Relaxed structures: NbSi4C5

In NbSi4C5, every Nb atom was replaced by V or Ta. Each began in the structure of NbSi4C5, and the atoms and the lattice relaxed within its symmetry.

VSi4C5 (Imm2), held on the lattice of NbSi4C5, spin-polarized, relaxed in PBEsol:
{"group": "Imm2", "cell": {"a": 3.105, "b": 15.981, "c": 4.437}, "sites": [["C", "2a", 0, 0, 0.0174], ["C", "4d", 0, 0.2003, 0.9992], ["C", "4d", 0, 0.3948, 0.9968], ["Si", "4d", 0, 0.1019, 0.2503], ["Si", "4d", 0, 0.2984, 0.2503], ["V", "2b", 0, 0.5, 0.2399]]}
